Relaxed structures: Sn2Ge2S7Se

In Sn2Ge2S7Se, every Ge atom was replaced by Ti, Mo or Pt. Each began in the structure of Sn2Ge2S7Se, and the atoms and the lattice relaxed within its symmetry.

Sn2Ge2S7Se (P3m1), relaxed in rev-vdW-DF2 (VASP):
{"group": "P3m1", "cell": {"a": 3.583, "c": 23.478}, "sites": [["Ge", "1a", 0, 0, 0.5034], ["Ge", "1a", 0, 0, 0.9982], ["S", "1b", "1/3", "2/3", 0.0563], ["S", "1b", "1/3", "2/3", 0.5613], ["S", "1b", "1/3", "2/3", 0.8157], ["S", "1c", "2/3", "1/3", 0.1802], ["S", "1c", "2/3", "1/3", 0.4451], ["S", "1c", "2/3", "1/3", 0.6863], ["S", "1c", "2/3", "1/3", 0.9402], ["Se", "1b", "1/3", "2/3", 0.3173], ["Sn", "1a", 0, 0, 0.245], ["Sn", "1a", 0, 0, 0.751]]}

Sn2Mo2S7Se (P3m1), held on the lattice of Sn2Ge2S7Se, relaxed in rev-vdW-DF2 (VASP):
{"group": "P3m1", "cell": {"a": 3.583, "c": 23.482}, "sites": [["Mo", "1a", 0, 0, 0.5033], ["Mo", "1a", 0, 0, 0.9984], ["S", "1b", "1/3", "2/3", 0.0574], ["S", "1b", "1/3", "2/3", 0.5622], ["S", "1b", "1/3", "2/3", 0.8157], ["S", "1c", "2/3", "1/3", 0.1801], ["S", "1c", "2/3", "1/3", 0.4442], ["S", "1c", "2/3", "1/3", 0.686], ["S", "1c", "2/3", "1/3", 0.9394], ["Se", "1b", "1/3", "2/3", 0.3172], ["Sn", "1a", 0, 0, 0.2452], ["Sn", "1a", 0, 0, 0.7509]]}
